Crystal record: Bi2Sb6SeS11 (Pm)

This crystal was derived from BiSb3Se6 (R3m; itself made from BiSb3Te6 by substitution) by replacing 91.7% of the Se by S in an ordered pattern.

Method
We optimised the atoms and lattice with plane-wave rev-vdW-DF2 in VASP, keeping the symmetry. We then ran the hybrid PBEsol0 (VASP) on the result.

Computing times, on virtual CPUs of a shared server
Method | k-points | One run
rev-vdW-DF2 (VASP) | 5×3×1 | 3.6 min on 2 CPUs
PBEsol0 (VASP) | 3×2×1 | 4.8 min on 6 CPUs
One run is the wall time to compute the 20-atom cell from scratch, at fixed geometry with those k-points, plus any analysis of its bands, orbitals and charges, which differs between methods.

Spin-orbit coupling is left out of the properties listed below, though the crystal holds Bi. The formation energy's elemental references include the S8 molecule.

Structure
The crystal is monoclinic (Pm). Its primitive cell in POSCAR format:
Bi2Sb6SeS11
1.0
-1.9748 -3.4204 0
5.9371 -3.4278 -0.0016
-1.9828 1.1448 18.4695
S Se Sb Bi
11 1 6 2
Direct
0 0.3953 0.1746
0.5 0.8868 0.1754
0 0.8956 0.6771
0.5 0.3911 0.6773
0.5 0.6056 0.319
0 0.1073 0.319
0.5 0.1041 0.827
0 0.0058 0.0012
0.5 0.4931 0.0011
0.5 0.9999 0.5033
0 0.5032 0.5033
0 0.6086 0.8163
0.5 0.805 0.902
0 0.2975 0.9064
0 0.6978 0.0999
0.5 0.2006 0.0966
0.5 0.7013 0.6
0 0.1997 0.6003
0 0.8005 0.4002
0.5 0.3012 0.4002

Bi has 6 S at 2.72 to 2.99 Å.

Properties
Band gap (eV): rev-vdW-DF2 gives 0.29, PBEsol0 gives 1.28
Formation energy (eV/atom): rev-vdW-DF2 gives −0.376
Volume per atom (Å³): rev-vdW-DF2 gives 25.00

The rev-vdW-DF2 gap is so narrow that the bands may be crossed or inverted. mBJ in the program VASP has no result, as it failed a test of convergence.